Relaxed structures: Ga5AlAs4Sb2

In Ga5AlAs4Sb2, one Ga atom in 10 (site 2 of 5) was replaced by Si, Ge or In. All runs used one cell of 24 atoms, in which the atoms and the lattice relaxed.

Ga5AlAs4Sb2 (Pmm2), relaxed in r2SCAN (our DFT code):
{"group": "Pmm2", "cell": {"a": 4.126, "b": 4.127, "c": 17.454}, "sites": [["Al", "1a", 0, 0, 0.6581], ["As", "1b", 0, 0.5, 0.0794], ["As", "1b", 0, 0.5, 0.4203], ["As", "1c", 0.5, 0, 0.5791], ["As", "1c", 0.5, 0, 0.9212], ["Ga", "1a", 0, 0, 0.0003], ["Ga", "1a", 0, 0, 0.341], ["Ga", "1d", 0.5, 0.5, 0.1587], ["Ga", "1d", 0.5, 0.5, 0.4994], ["Ga", "1d", 0.5, 0.5, 0.842], ["Sb", "1b", 0, 0.5, 0.7507], ["Sb", "1c", 0.5, 0, 0.2499]]}

Ga5AlAs4Sb2 (Pmm2), relaxed in N12 (VASP):
{"group": "Pmm2", "cell": {"a": 4.11, "b": 4.111, "c": 17.38}, "sites": [["Al", "1a", 0, 0, 0.658], ["As", "1b", 0, 0.5, 0.0792], ["As", "1b", 0, 0.5, 0.4208], ["As", "1c", 0.5, 0, 0.5798], ["As", "1c", 0.5, 0, 0.9207], ["Ga", "1a", 0, 0, 0.3415], ["Ga", "1a", 0, 0, 0.9999], ["Ga", "1d", 0.5, 0.5, 0.1586], ["Ga", "1d", 0.5, 0.5, 0.5001], ["Ga", "1d", 0.5, 0.5, 0.8413], ["Sb", "1b", 0, 0.5, 0.7498], ["Sb", "1c", 0.5, 0, 0.2501]]}

Ga5AlAs4Sb2 (Pmm2), relaxed in r2SCAN+rVV10 (our DFT code):
{"group": "Pmm2", "cell": {"a": 4.111, "b": 4.112, "c": 17.387}, "sites": [["Al", "1a", 0, 0, 0.658], ["As", "1b", 0, 0.5, 0.0794], ["As", "1b", 0, 0.5, 0.4202], ["As", "1c", 0.5, 0, 0.5789], ["As", "1c", 0.5, 0, 0.9214], ["Ga", "1a", 0, 0, 0.0003], ["Ga", "1a", 0, 0, 0.341], ["Ga", "1d", 0.5, 0.5, 0.1586], ["Ga", "1d", 0.5, 0.5, 0.4993], ["Ga", "1d", 0.5, 0.5, 0.8422], ["Sb", "1b", 0, 0.5, 0.7509], ["Sb", "1c", 0.5, 0, 0.2498]]}

Ga5AlAs4Sb2 (Pmm2), relaxed in HISS (our DFT code):
{"group": "Pmm2", "cell": {"a": 4.101, "b": 4.101, "c": 17.4}, "sites": [["Al", "1b", 0, 0.5, 0.3417], ["As", "1a", 0, 0, 0.0788], ["As", "1a", 0, 0, 0.4211], ["As", "1d", 0.5, 0.5, 0.5799], ["As", "1d", 0.5, 0.5, 0.9204], ["Ga", "1b", 0, 0.5, 0.6592], ["Ga", "1b", 0, 0.5, 0.9997], ["Ga", "1c", 0.5, 0, 0.158], ["Ga", "1c", 0.5, 0, 0.5007], ["Ga", "1c", 0.5, 0, 0.8412], ["Sb", "1a", 0, 0, 0.7502], ["Sb", "1d", 0.5, 0.5, 0.2491]]}

Ga5AlAs4Sb2 (Pmm2), relaxed in LDA (CP2K):
{"group": "Pmm2", "cell": {"a": 4.091, "b": 4.091, "c": 17.258}, "sites": [["Al", "1a", 0, 0, 0.6585], ["As", "1b", 0, 0.5, 0.0795], ["As", "1b", 0, 0.5, 0.4201], ["As", "1c", 0.5, 0, 0.5792], ["As", "1c", 0.5, 0, 0.9211], ["Ga", "1a", 0, 0, 0.0003], ["Ga", "1a", 0, 0, 0.3407], ["Ga", "1d", 0.5, 0.5, 0.159], ["Ga", "1d", 0.5, 0.5, 0.4994], ["Ga", "1d", 0.5, 0.5, 0.8416], ["Sb", "1b", 0, 0.5, 0.7506], ["Sb", "1c", 0.5, 0, 0.2499]]}

Si substituting for Ga (site 2 of 5) in Ga5AlAs4Sb2 (Pmm2), 1 in 10, relaxed in r2SCAN (our DFT code):
24
Lattice="-4.1801 4.1192 0 -4.1801 -4.1192 0 4.1801 0 17.3203" pbc="T T T"
Ga -4.18 0 0.017
Ga 0 0 0.017
As -4.148 -2.06 1.43
As -4.212 2.06 1.43
Si -2.09 -2.06 2.695
Ga -2.09 2.06 2.689
Sb -6.27 0.024 4.29
Sb -2.09 -0.024 4.29
Ga -4.18 0 5.885
Ga 0 0 5.885
As -4.199 -2.06 7.263
As -4.161 2.06 7.263
Ga -2.09 -2.06 8.625
Ga -2.09 2.06 8.655
As -2.09 -0.007 10.033
As 2.09 0.007 10.033
Al -4.18 0 11.398
Al 0 0 11.398
Sb 0.009 -2.06 13.022
Sb -0.009 2.06 13.022
Ga -2.09 -2.06 14.581
Ga -2.09 2.06 14.615
As -2.09 -0.018 15.993
As 2.09 0.018 15.993

Si substituting for Ga (site 2 of 5) in Ga5AlAs4Sb2 (Pmm2), 1 in 10, relaxed in PBEsol (our DFT code):
24
Lattice="-4.1735 4.1116 0 -4.1735 -4.1116 0 4.1735 0 17.2625" pbc="T T T"
Ga -4.173 0 0.016
Ga 0 0 0.016
As -4.14 -2.056 1.424
As -4.207 2.056 1.424
Si -2.087 -2.056 2.689
Ga -2.087 2.056 2.679
Sb -6.26 0.023 4.277
Sb -2.087 -0.023 4.277
Ga -4.173 0 5.865
Ga 0 0 5.865
As -4.194 -2.056 7.238
As -4.153 2.056 7.238
Ga -2.087 -2.056 8.591
Ga -2.087 2.056 8.628
As -2.087 -0.01 9.998
As 2.087 0.01 9.998
Al -4.173 0 11.359
Al 0 0 11.359
Sb 0.012 -2.056 12.982
Sb -0.012 2.056 12.982
Ga -2.087 -2.056 14.529
Ga -2.087 2.056 14.572
As -2.087 -0.021 15.94
As 2.087 0.021 15.94

Si substituting for Ga (site 2 of 5) in Ga5AlAs4Sb2 (Pmm2), 1 in 10, relaxed in N12 (VASP):
24
Lattice="-4.1569 4.0998 0 -4.1569 -4.0998 0 4.1569 0 17.2661" pbc="T T T"
Ga -4.157 0 0.015
Ga 0 0 0.015
As -4.108 -2.05 1.429
As -4.206 2.05 1.429
Si -2.078 -2.05 2.698
Ga -2.078 2.05 2.677
Sb -6.235 0.03 4.273
Sb -2.078 -0.03 4.273
Ga -4.157 0 5.872
Ga 0 0 5.872
As -4.178 -2.05 7.247
As -4.136 2.05 7.247
Ga -2.078 -2.05 8.606
Ga -2.078 2.05 8.641
As -2.078 -0.008 10.015
As 2.078 0.008 10.015
Al -4.157 0 11.36
Al 0 0 11.36
Sb 0.012 -2.05 12.965
Sb -0.012 2.05 12.965
Ga -2.078 -2.05 14.52
Ga -2.078 2.05 14.563
As -2.078 -0.023 15.934
As 2.078 0.023 15.934

Si substituting for Ga (site 2 of 5) in Ga5AlAs4Sb2 (Pmm2), 1 in 10, relaxed in r2SCAN+rVV10 (our DFT code):
24
Lattice="-4.1675 4.1039 0 -4.1675 -4.1039 0 4.1675 0 17.2374" pbc="T T T"
Ga -4.167 0 0.018
Ga 0 0 0.018
As -4.136 -2.052 1.423
As -4.199 2.052 1.423
Si -2.084 -2.052 2.68
Ga -2.084 2.052 2.674
Sb -6.251 0.023 4.269
Sb -2.084 -0.023 4.269
Ga -4.167 0 5.856
Ga 0 0 5.856
As -4.187 -2.052 7.227
As -4.148 2.052 7.227
Ga -2.084 -2.052 8.579
Ga -2.084 2.052 8.612
As -2.084 -0.008 9.983
As 2.084 0.008 9.983
Al -4.167 0 11.342
Al 0 0 11.342
Sb 0.011 -2.052 12.963
Sb -0.011 2.052 12.963
Ga -2.084 -2.052 14.513
Ga -2.084 2.052 14.551
As -2.084 -0.019 15.92
As 2.084 0.019 15.92

Si substituting for Ga (site 2 of 5) in Ga5AlAs4Sb2 (Pmm2), 1 in 10, relaxed in HSE06 (our DFT code):
24
Lattice="-4.1644 4.1354 0 -4.1644 -4.1354 0 4.1644 0 17.4004" pbc="T T T"
Ga -4.164 0 0.018
Ga 0 0 0.018
As -4.125 -2.068 1.431
As -4.204 2.068 1.431
Si -2.082 -2.068 2.731
Ga -2.082 2.068 2.718
Sb -6.247 0.025 4.308
Sb -2.082 -0.025 4.308
Ga -4.164 0 5.921
Ga 0 0 5.921
As -4.182 -2.068 7.296
As -4.147 2.068 7.296
Ga -2.082 -2.068 8.674
Ga -2.082 2.068 8.702
As -2.082 -0.006 10.08
As 2.082 0.006 10.08
Al -4.164 0 11.454
Al 0 0 11.454
Sb 0.009 -2.068 13.069
Sb -0.009 2.068 13.069
Ga -2.082 -2.068 14.641
Ga -2.082 2.068 14.674
As -2.082 -0.019 16.055
As 2.082 0.019 16.055

Si substituting for Ga (site 2 of 5) in Ga5AlAs4Sb2 (Pmm2), 1 in 10, relaxed in LDA (CP2K):
24
Lattice="-4.144 4.0821 0 -4.144 -4.0821 0 4.144 0 17.129" pbc="T T T"
Ga -4.144 0 0.015
Ga 0 0 0.015
As -4.117 -2.041 1.411
As -4.171 2.041 1.411
Si -2.072 -2.041 2.669
Ga -2.072 2.041 2.669
Sb -6.216 0.023 4.247
Sb -2.072 -0.023 4.247
Ga -4.144 0 5.816
Ga 0 0 5.816
As -4.164 -2.041 7.183
As -4.124 2.041 7.183
Ga -2.072 -2.041 8.527
Ga -2.072 2.041 8.562
As -2.072 -0.009 9.927
As 2.072 0.009 9.927
Al -4.144 0 11.278
Al 0 0 11.278
Sb 0.011 -2.041 12.877
Sb -0.011 2.041 12.877
Ga -2.072 -2.041 14.411
Ga -2.072 2.041 14.45
As -2.072 -0.019 15.812
As 2.072 0.019 15.812

Ge substituting for Ga (site 2 of 5) in Ga5AlAs4Sb2 (Pmm2), 1 in 10, relaxed in r2SCAN (our DFT code):
24
Lattice="-4.1656 4.1371 0 -4.1656 -4.1371 0 4.1656 0 17.4593" pbc="T T T"
As -4.22 -2.069 1.373
As -4.111 2.069 1.373
Ge -2.083 -2.069 2.727
Ga -2.083 2.069 2.758
Sb -6.248 -0.01 4.378
Sb -2.083 0.01 4.378
Ga -4.166 0 5.977
Ga 0 0 5.977
As -4.168 -2.069 7.35
As -4.163 2.069 7.35
Ga -2.083 -2.069 8.735
Ga -2.083 2.069 8.732
As -2.083 0.002 10.12
As 2.083 -0.002 10.12
Al -4.166 0 11.492
Al 0 0 11.492
Sb -0.005 -2.069 13.106
Sb 0.005 2.069 13.106
Ga -2.083 -2.069 14.7
Ga -2.083 2.069 14.682
As -2.083 0.007 16.079
As 2.083 -0.007 16.079
Ga -4.166 0 17.441
Ga 0 0 17.441

Ge substituting for Ga (site 2 of 5) in Ga5AlAs4Sb2 (Pmm2), 1 in 10, relaxed in PBEsol (our DFT code):
24
Lattice="-4.1566 4.1319 0 -4.1566 -4.1319 0 4.1566 0 17.4019" pbc="T T T"
As -4.205 -2.066 1.37
As -4.109 2.066 1.37
Ge -2.078 -2.066 2.72
Ga -2.078 2.066 2.75
Sb -6.235 -0.009 4.363
Sb -2.078 0.009 4.363
Ga -4.157 0 5.957
Ga 0 0 5.957
As -4.161 -2.066 7.323
As -4.152 2.066 7.323
Ga -2.078 -2.066 8.703
Ga -2.078 2.066 8.704
As -2.078 0.001 10.084
As 2.078 -0.001 10.084
Al -4.157 0 11.455
Al 0 0 11.455
Sb -0.004 -2.066 13.066
Sb 0.004 2.066 13.066
Ga -2.078 2.066 14.638
Ga -2.078 -2.066 14.653
As -2.078 0.005 16.027
As 2.078 -0.005 16.027
Ga -4.157 0 17.385
Ga 0 0 17.385

Ge substituting for Ga (site 2 of 5) in Ga5AlAs4Sb2 (Pmm2), 1 in 10, relaxed in N12 (VASP):
24
Lattice="-4.1446 4.1219 0 -4.1446 -4.1219 0 4.1446 0 17.4054" pbc="T T T"
As -4.185 -2.061 1.367
As -4.104 2.061 1.367
Ge -2.072 -2.061 2.732
Ga -2.072 2.061 2.745
Sb -6.217 -0.013 4.368
Sb -2.072 0.013 4.368
Ga -4.145 0 5.968
Ga 0 0 5.968
As -4.147 -2.061 7.336
As -4.142 2.061 7.336
Ga -2.072 -2.061 8.721
Ga -2.072 2.061 8.719
As -2.072 0.002 10.102
As 2.072 -0.002 10.102
Al -4.145 0 11.455
Al 0 0 11.455
Sb -0.003 -2.061 13.048
Sb 0.003 2.061 13.048
Ga -2.072 -2.061 14.64
Ga -2.072 2.061 14.627
As -2.072 0.004 16.018
As 2.072 -0.004 16.018
Ga -4.145 0 17.38
Ga 0 0 17.38

Ge substituting for Ga (site 2 of 5) in Ga5AlAs4Sb2 (Pmm2), 1 in 10, relaxed in r2SCAN+rVV10 (our DFT code):
24
Lattice="-4.1518 4.1217 0 -4.1518 -4.1217 0 4.1518 0 17.3775" pbc="T T T"
As -4.208 -2.061 1.368
As -4.095 2.061 1.368
Ge -2.076 -2.061 2.707
Ga -2.076 2.061 2.747
Sb -6.228 -0.007 4.356
Sb -2.076 0.007 4.356
Ga -4.152 0 5.947
Ga 0 0 5.947
As -4.155 -2.061 7.313
As -4.149 2.061 7.313
Ga -2.076 -2.061 8.69
Ga -2.076 2.061 8.688
As -2.076 0.002 10.07
As 2.076 -0.002 10.07
Al -4.152 0 11.437
Al 0 0 11.437
Sb -0.005 -2.061 13.049
Sb 0.005 2.061 13.049
Ga -2.076 -2.061 14.637
Ga -2.076 2.061 14.617
As -2.076 0.008 16.008
As 2.076 -0.008 16.008
Ga -4.152 0 17.362
Ga 0 0 17.362

Ge substituting for Ga (site 2 of 5) in Ga5AlAs4Sb2 (Pmm2), 1 in 10, relaxed in HSE06 (our DFT code):
24
Lattice="-4.1631 4.1419 0 -4.1631 -4.1419 0 4.1631 0 17.5394" pbc="T T T"
As -4.2 -2.071 1.379
As -4.127 2.071 1.379
Ge -2.082 -2.071 2.755
Ga -2.082 2.071 2.769
Sb -6.245 -0.013 4.4
Sb -2.082 0.013 4.4
Ga -4.163 0 6.01
Ga 0 0 6.01
As -4.164 -2.071 7.388
As -4.162 2.071 7.388
Ga -2.082 -2.071 8.782
Ga -2.082 2.071 8.778
As -2.082 0.001 10.171
As 2.082 -0.001 10.171
Al -4.163 0 11.547
Al 0 0 11.547
Sb -0.004 -2.071 13.159
Sb 0.004 2.071 13.159
Ga -2.082 2.071 14.742
Ga -2.082 -2.071 14.756
As -2.082 0.005 16.143
As 2.082 -0.005 16.143
Ga -4.163 0 17.516
Ga 0 0 17.516

Ge substituting for Ga (site 2 of 5) in Ga5AlAs4Sb2 (Pmm2), 1 in 10, relaxed in LDA (CP2K):
24
Lattice="-4.1295 4.0998 0 -4.1295 -4.0998 0 4.1295 0 17.254" pbc="T T T"
As -4.175 -2.05 1.364
As -4.084 2.05 1.364
Ge -2.065 -2.05 2.695
Ga -2.065 2.05 2.734
Sb -6.194 -0.004 4.324
Sb -2.065 0.004 4.324
Ga -4.129 0 5.899
Ga 0 0 5.899
As -4.136 -2.05 7.259
As -4.123 2.05 7.259
Ga -2.065 -2.05 8.626
Ga -2.065 2.05 8.632
As -2.065 0 10.005
As 2.065 0 10.005
Al -4.129 0 11.364
Al 0 0 11.364
Sb -0.002 -2.05 12.952
Sb 0.002 2.05 12.952
Ga -2.065 -2.05 14.519
Ga -2.065 2.05 14.511
As -2.065 0.002 15.89
As 2.065 -0.002 15.89
Ga -4.129 0 17.237
Ga 0 0 17.237

In substituting for Ga (site 2 of 5) in Ga5AlAs4Sb2 (Pmm2), 1 in 10, relaxed in r2SCAN (our DFT code):
24
Lattice="-4.1533 4.1505 0 -4.1533 -4.1505 0 4.1533 0 17.5632" pbc="T T T"
As -4.247 -2.075 1.307
As -4.06 2.075 1.307
In -2.077 -2.075 2.78
Ga -2.077 2.075 2.783
Sb -6.23 -0.084 4.478
Sb -2.077 0.084 4.478
Ga -4.153 0 6.053
Ga 0 0 6.053
As -4.135 -2.075 7.433
As -4.172 2.075 7.433
Ga -2.077 -2.075 8.823
Ga -2.077 2.075 8.789
As -2.077 0.009 10.19
As 2.077 -0.009 10.19
Al -4.153 0 11.56
Al 0 0 11.56
Sb -0.012 -2.075 13.169
Sb 0.012 2.075 13.169
Ga -2.077 2.075 14.73
Ga -2.077 -2.075 14.774
As -2.077 0.023 16.129
As 2.077 -0.023 16.129
Ga -4.153 0 17.502
Ga 0 0 17.502

In substituting for Ga (site 2 of 5) in Ga5AlAs4Sb2 (Pmm2), 1 in 10, relaxed in PBEsol (our DFT code):
24
Lattice="-4.1457 4.1428 0 -4.1457 -4.1428 0 4.1457 0 17.5016" pbc="T T T"
As -4.237 -2.071 1.304
As -4.054 2.071 1.304
In -2.073 -2.071 2.773
Ga -2.073 2.071 2.772
Sb -6.219 -0.085 4.46
Sb -2.073 0.085 4.46
Ga -4.146 0 6.031
Ga 0 0 6.031
As -4.126 -2.071 7.405
As -4.165 2.071 7.405
Ga -2.073 -2.071 8.793
Ga -2.073 2.071 8.754
As -2.073 0.011 10.15
As 2.073 -0.011 10.15
Al -4.146 0 11.519
Al 0 0 11.519
Sb -0.015 -2.071 13.125
Sb 0.015 2.071 13.125
Ga -2.073 -2.071 14.729
Ga -2.073 2.071 14.677
As -2.073 0.024 16.074
As 2.073 -0.024 16.074
Ga -4.146 0 17.443
Ga 0 0 17.443

In substituting for Ga (site 2 of 5) in Ga5AlAs4Sb2 (Pmm2), 1 in 10, relaxed in N12 (VASP):
24
Lattice="-4.1366 4.1337 0 -4.1366 -4.1337 0 4.1366 0 17.4841" pbc="T T T"
As -4.223 -2.067 1.3
As -4.05 2.067 1.3
In -2.068 -2.067 2.774
Ga -2.068 2.067 2.763
Sb -6.205 -0.087 4.459
Sb -2.068 0.087 4.459
Ga -4.137 0 6.032
Ga 0 0 6.032
As -4.118 -2.067 7.408
As -4.155 2.067 7.408
Ga -2.068 -2.067 8.794
Ga -2.068 2.067 8.761
As -2.068 0.009 10.157
As 2.068 -0.009 10.157
Al -4.137 0 11.507
Al 0 0 11.507
Sb -0.011 -2.067 13.095
Sb 0.011 2.067 13.095
Ga -2.068 -2.067 14.697
Ga -2.068 2.067 14.655
As -2.068 0.021 16.048
As 2.068 -0.021 16.048
Ga -4.137 0 17.419
Ga 0 0 17.419

In substituting for Ga (site 2 of 5) in Ga5AlAs4Sb2 (Pmm2), 1 in 10, relaxed in r2SCAN+rVV10 (our DFT code):
24
Lattice="-4.1381 4.1345 0 -4.1381 -4.1345 0 4.1381 0 17.4932" pbc="T T T"
As -4.232 -2.067 1.302
As -4.044 2.067 1.302
In -2.069 -2.067 2.767
Ga -2.069 2.067 2.771
Sb -6.207 -0.084 4.459
Sb -2.069 0.084 4.459
Ga -4.138 0 6.029
Ga 0 0 6.029
As -4.119 -2.067 7.402
As -4.158 2.067 7.402
Ga -2.069 2.067 8.75
Ga -2.069 -2.067 8.787
As -2.069 0.01 10.146
As 2.069 -0.01 10.146
Al -4.138 0 11.512
Al 0 0 11.512
Sb -0.014 -2.067 13.119
Sb 0.014 2.067 13.119
Ga -2.069 -2.067 14.722
Ga -2.069 2.067 14.672
As -2.069 0.024 16.068
As 2.069 -0.024 16.068
Ga -4.138 0 17.434
Ga 0 0 17.434

In substituting for Ga (site 2 of 5) in Ga5AlAs4Sb2 (Pmm2), 1 in 10, relaxed in HSE06 (our DFT code):
24
Lattice="-4.1559 4.1522 0 -4.1559 -4.1522 0 4.1559 0 17.6218" pbc="T T T"
As -4.244 -2.076 1.316
As -4.068 2.076 1.316
In -2.078 -2.076 2.795
Ga -2.078 2.076 2.793
Sb -6.234 -0.082 4.49
Sb -2.078 0.082 4.49
Ga -4.156 0 6.071
Ga 0 0 6.071
As -4.138 -2.076 7.457
As -4.174 2.076 7.457
Ga -2.078 2.076 8.822
Ga -2.078 -2.076 8.854
As -2.078 0.009 10.228
As 2.078 -0.009 10.228
Al -4.156 0 11.602
Al 0 0 11.602
Sb -0.012 -2.076 13.209
Sb 0.012 2.076 13.209
Ga -2.078 -2.076 14.817
Ga -2.078 2.076 14.775
As -2.078 0.022 16.181
As 2.078 -0.022 16.181
Ga -4.156 0 17.561
Ga 0 0 17.561

In substituting for Ga (site 2 of 5) in Ga5AlAs4Sb2 (Pmm2), 1 in 10, relaxed in HISS (our DFT code):
24
Lattice="-4.1274 4.1227 0 -4.1274 -4.1227 0 4.1274 0 17.5068" pbc="T T T"
As -4.216 -2.061 1.309
As -4.039 2.061 1.309
In -2.064 -2.061 2.776
Ga -2.064 2.061 2.776
Sb -6.191 -0.081 4.459
Sb -2.064 0.081 4.459
Ga -4.127 0 6.028
Ga 0 0 6.028
As -4.11 -2.061 7.403
As -4.145 2.061 7.403
Ga -2.064 -2.061 8.789
Ga -2.064 2.061 8.757
As -2.064 0.008 10.153
As 2.064 -0.008 10.153
Al -4.127 0 11.525
Al 0 0 11.525
Sb -0.012 -2.061 13.131
Sb 0.012 2.061 13.131
Ga -2.064 -2.061 14.727
Ga -2.064 2.061 14.685
As -2.064 0.021 16.08
As 2.064 -0.021 16.08
Ga -4.127 0 17.45
Ga 0 0 17.45

In substituting for Ga (site 2 of 5) in Ga5AlAs4Sb2 (Pmm2), 1 in 10, relaxed in LDA (CP2K):
24
Lattice="-4.1163 4.1136 0 -4.1163 -4.1136 0 4.1163 0 17.3642" pbc="T T T"
As -4.208 -2.057 1.295
As -4.025 2.057 1.295
In -2.058 -2.057 2.754
Ga -2.058 2.057 2.758
Sb -6.175 -0.083 4.426
Sb -2.058 0.083 4.426
Ga -4.116 0 5.979
Ga 0 0 5.979
As -4.097 -2.057 7.346
As -4.135 2.057 7.346
Ga -2.058 -2.057 8.724
Ga -2.058 2.057 8.688
As -2.058 0.01 10.077
As 2.058 -0.01 10.077
Al -4.116 0 11.435
Al 0 0 11.435
Sb -0.014 -2.057 13.018
Sb 0.014 2.057 13.018
Ga -2.058 -2.057 14.605
Ga -2.058 2.057 14.555
As -2.058 0.024 15.944
As 2.058 -0.024 15.944
Ga -4.116 0 17.305
Ga 0 0 17.305
